Relaxed structures: Rb4TlF5

One point defect at a time was put into Rb4TlF5: F vacancy (6-fold site); Tl vacancy. The perfect cell has 40 atoms. Its lattice was held, and the atoms relaxed.

Rb4TlF5 (I4), relaxed in HSE06:
{"group": "I4", "cell": {"a": 8.963, "c": 5.742}, "sites": [["F", "2a", 0, 0, 0.0761], ["F", "8c", 0.0994, 0.3003, 0.497], ["Rb", "8c", 0.101, 0.2994, 0.9994], ["Tl", "2a", 0, 0, 0.5031]]}

Rb4TlF5 (I4), relaxed in PBEsol:
{"group": "I4", "cell": {"a": 8.816, "c": 5.643}, "sites": [["F", "2a", 0, 0, 0.0718], ["F", "8c", 0.0984, 0.2988, 0.4974], ["Rb", "8c", 0.1009, 0.2987, 0.9993], ["Tl", "2a", 0, 0, 0.5062]]}

Rb4TlF5 (I4), relaxed in r2SCAN+rVV10:
{"group": "I4", "cell": {"a": 8.763, "c": 5.628}, "sites": [["F", "2a", 0, 0, 0.0916], ["F", "8c", 0.098, 0.299, 0.4928], ["Rb", "8c", 0.1002, 0.2978, 0.9959], ["Tl", "2a", 0, 0, 0.5186]]}

A neutral F vacancy (6-fold site) in Rb4TlF5 (I4), 40-atom cell, spin-polarized, relaxed in HSE06:
39
Lattice="0 8.9633 5.7417 -8.9633 0 -5.7417 0 -8.9633 5.7417" pbc="T T T"
F -8.176 -2.652 -2.852
F -6.266 0.892 -2.866
F -8.945 0.01 -0.47
Rb -2.672 -0.903 -0.078
Rb -6.261 0.898 -0.147
F -7.154 -5.365 -0.009
F -3.594 1.797 0.044
F -7.154 3.583 0.035
Tl -4.47 4.456 -0.004
Rb -8.074 6.295 -0.044
Rb -8.081 -2.655 0.056
F -5.397 -1.778 0.061
F -4.475 -4.561 2.419
F -4.512 4.415 2.443
Tl -0.066 -0.038 2.831
Rb -3.488 -7.228 2.864
Rb -7.173 -5.402 2.869
Rb -1.841 -3.57 2.877
F -7.994 -2.734 2.89
Rb -5.318 -1.945 2.884
F -2.718 -0.863 2.894
Tl -8.675 0.094 2.86
Rb -3.461 1.833 2.873
F -0.899 2.75 2.884
Rb -7.222 3.713 2.874
Rb -1.796 5.477 2.874
Rb -5.503 7.106 2.877
F -8.913 0.023 5.363
Rb -0.882 -6.276 5.728
F -5.392 -1.784 5.736
F -3.6 1.797 5.716
Tl -4.47 4.463 5.701
F -1.797 -3.593 5.764
Rb -2.673 -0.903 5.833
Rb -0.886 2.68 5.759
F -1.789 5.371 5.76
Rb -6.267 0.899 5.886
F -3.033 -0.997 8.642
F -0.857 2.777 8.626

A neutral F vacancy (6-fold site) in Rb4TlF5 (I4), 40-atom cell, spin-polarized, relaxed in PBEsol:
39
Lattice="0 8.8159 5.6433 -8.8159 0 -5.6433 0 -8.8159 5.6433" pbc="T T T"
F -8.047 -2.607 -2.805
F -6.182 0.868 -2.818
F -8.798 0.011 -0.438
Rb -2.625 -0.891 -0.064
Rb -6.16 0.886 -0.132
F -7.028 -5.268 -0.006
Rb -7.948 -2.607 0.048
F -3.538 1.78 0.037
F -7.027 3.536 0.029
Rb -7.941 6.196 -0.034
F -5.296 -1.764 0.053
F -4.405 -4.484 2.401
F -4.425 4.355 2.424
Rb -3.439 -7.101 2.817
Rb -7.047 -5.306 2.821
Rb -1.816 -3.517 2.828
F -7.885 -2.661 2.84
Rb -5.234 -1.907 2.834
F -2.657 -0.846 2.844
Tl -0.057 -0.024 2.766
Tl -8.578 0.08 2.791
Rb -3.407 1.807 2.824
F -0.865 2.682 2.835
Rb -7.087 3.644 2.823
Rb -1.773 5.38 2.826
Rb -5.408 6.987 2.829
F -8.777 0.018 5.275
Rb -0.868 -6.178 5.632
Tl -4.395 -4.426 5.62
F -5.293 -1.767 5.64
F -3.546 1.78 5.621
Tl -4.398 4.394 5.586
F -1.779 -3.547 5.661
Rb -2.624 -0.888 5.726
Rb -0.871 2.629 5.662
F -1.773 5.269 5.661
Rb -6.169 0.887 5.771
F -2.953 -0.966 8.495
F -0.832 2.697 8.48

A neutral F vacancy (6-fold site) in Rb4TlF5 (I4), 40-atom cell, spin-polarized, relaxed in r2SCAN:
39
Lattice="0 8.8489 5.6805 -8.8489 0 -5.6805 0 -8.8489 5.6805" pbc="T T T"
F -8.101 -2.608 -2.803
F -6.187 0.869 -2.828
F -8.828 0.009 -0.514
Rb -2.629 -0.89 -0.057
Rb -6.179 0.886 -0.135
F -7.058 -5.287 0.006
Rb -7.977 6.216 -0.023
Rb -7.985 -2.615 0.066
F -5.315 -1.77 0.073
F -3.549 1.785 0.056
F -7.055 3.546 0.05
F -4.422 -4.513 2.325
F -4.441 4.374 2.348
Rb -3.445 -7.129 2.843
Tl -0.07 -0.025 2.754
Tl -8.561 0.094 2.783
Rb -7.069 -5.332 2.851
Rb -1.838 -3.534 2.862
F -7.903 -2.682 2.877
Rb -5.243 -1.929 2.865
F -2.668 -0.843 2.885
Rb -3.43 1.822 2.854
F -0.876 2.71 2.875
Rb -7.111 3.674 2.855
Rb -1.778 5.406 2.857
Rb -5.448 7.002 2.858
F -8.809 0.014 5.242
Tl -4.408 -4.443 5.615
Tl -4.41 4.415 5.583
Rb -0.868 -6.206 5.684
F -1.788 -3.563 5.716
F -5.314 -1.772 5.693
F -3.561 1.784 5.668
Rb -0.872 2.632 5.715
F -1.781 5.287 5.722
Rb -2.629 -0.888 5.785
Rb -6.195 0.888 5.824
F -2.992 -0.976 8.573
F -0.829 2.723 8.555

A neutral F vacancy (6-fold site) in Rb4TlF5 (I4), 40-atom cell, spin-polarized, relaxed in r2SCAN+rVV10:
39
Lattice="0 8.7629 5.6276 -8.7629 0 -5.6276 0 -8.7629 5.6276" pbc="T T T"
F -8.028 -2.585 -2.771
F -6.127 0.858 -2.8
F -8.738 0.009 -0.532
Rb -6.118 0.876 -0.123
F -6.99 -5.234 0.015
Rb -2.598 -0.88 -0.04
Rb -7.902 6.155 -0.01
Rb -7.911 -2.589 0.066
F -5.258 -1.758 0.077
F -3.514 1.769 0.062
F -6.987 3.512 0.056
F -4.383 -4.467 2.278
F -4.389 4.341 2.3
Tl -0.065 -0.015 2.698
Tl -8.48 0.092 2.723
Rb -3.415 -7.053 2.824
Rb -6.998 -5.278 2.832
Rb -1.827 -3.503 2.844
Rb -5.192 -1.904 2.844
Rb -3.416 1.806 2.834
Rb -7.029 3.633 2.834
Rb -1.761 5.349 2.838
Rb -5.395 6.931 2.837
F -7.832 -2.648 2.858
F -2.639 -0.831 2.869
F -0.869 2.676 2.859
F -8.731 0.008 5.163
Tl -4.363 -4.394 5.529
Tl -4.367 4.378 5.501
Rb -0.859 -6.152 5.64
F -5.256 -1.757 5.649
F -3.531 1.766 5.624
F -1.775 -3.533 5.67
Rb -2.594 -0.876 5.738
Rb -0.865 2.599 5.67
F -1.767 5.23 5.679
Rb -6.141 0.877 5.761
F -2.95 -0.961 8.507
F -0.816 2.69 8.485

A neutral Tl vacancy in Rb4TlF5 (I4), 40-atom cell, spin-polarized, relaxed in HSE06:
{"group": "I4", "cell": {"a": 12.676, "c": 11.483}, "sites": [["F", "2a", 0, 0, 0.043], ["F", "2a", 0, 0, 0.4551], ["F", "4b", 0, 0.5, 0.2098], ["F", "8c", 0.0904, 0.1729, 0.2491], ["F", "8c", 0.1002, 0.6997, 0.5025], ["F", "8c", 0.1003, 0.6997, 0.9959], ["F", "8c", 0.1103, 0.2147, 0.7492], ["Rb", "8c", 0.0928, 0.7013, 0.2481], ["Rb", "8c", 0.0938, 0.7078, 0.7481], ["Rb", "8c", 0.0995, 0.1983, 0.9927], ["Rb", "8c", 0.0995, 0.1984, 0.5052], ["Tl", "2a", 0, 0, 0.2491], ["Tl", "4b", 0, 0.5, 0.4967]]}

A neutral Tl vacancy in Rb4TlF5 (I4), 40-atom cell, spin-polarized, relaxed in PBEsol:
{"group": "I4", "cell": {"a": 12.468, "c": 11.287}, "sites": [["F", "2a", 0, 0, 0.0395], ["F", "2a", 0, 0, 0.4586], ["F", "4b", 0, 0.5, 0.2124], ["F", "8c", 0.0923, 0.1752, 0.249], ["F", "8c", 0.1001, 0.6988, 0.5016], ["F", "8c", 0.1001, 0.6988, 0.9964], ["F", "8c", 0.1098, 0.2142, 0.7491], ["Rb", "8c", 0.092, 0.7004, 0.2483], ["Rb", "8c", 0.0944, 0.7065, 0.7481], ["Rb", "8c", 0.0993, 0.1986, 0.9925], ["Rb", "8c", 0.0993, 0.1987, 0.5053], ["Tl", "2a", 0, 0, 0.2491], ["Tl", "4b", 0, 0.5, 0.495]]}

A neutral Tl vacancy in Rb4TlF5 (I4), 40-atom cell, spin-polarized, relaxed in r2SCAN:
{"group": "I4", "cell": {"a": 12.514, "c": 11.361}, "sites": [["F", "2a", 0, 0, 0.0421], ["F", "2a", 0, 0, 0.4579], ["F", "4b", 0, 0.5, 0.2036], ["F", "8c", 0.0927, 0.175, 0.2498], ["F", "8c", 0.1004, 0.6985, 0.5021], ["F", "8c", 0.1005, 0.6987, 0.9977], ["F", "8c", 0.1088, 0.2141, 0.7499], ["Rb", "8c", 0.0916, 0.6998, 0.2486], ["Rb", "8c", 0.0963, 0.7054, 0.7485], ["Rb", "8c", 0.099, 0.1983, 0.9931], ["Rb", "8c", 0.0991, 0.1984, 0.5064], ["Tl", "2a", 0, 0, 0.25], ["Tl", "4b", 0, 0.5, 0.4906]]}

A neutral Tl vacancy in Rb4TlF5 (I4), 40-atom cell, spin-polarized, relaxed in r2SCAN+rVV10:
{"group": "I4", "cell": {"a": 12.393, "c": 11.255}, "sites": [["F", "2a", 0, 0, 0.0417], ["F", "2a", 0, 0, 0.4592], ["F", "4b", 0, 0.5, 0.2008], ["F", "8c", 0.0936, 0.1761, 0.2502], ["F", "8c", 0.1009, 0.6982, 0.5019], ["F", "8c", 0.1009, 0.6983, 0.9986], ["F", "8c", 0.1071, 0.2136, 0.7503], ["Rb", "8c", 0.0915, 0.6989, 0.2489], ["Rb", "8c", 0.0986, 0.7041, 0.7488], ["Rb", "8c", 0.0986, 0.1983, 0.5071], ["Rb", "8c", 0.0986, 0.1982, 0.9932], ["Tl", "2a", 0, 0, 0.2504], ["Tl", "4b", 0, 0.5, 0.4873]]}
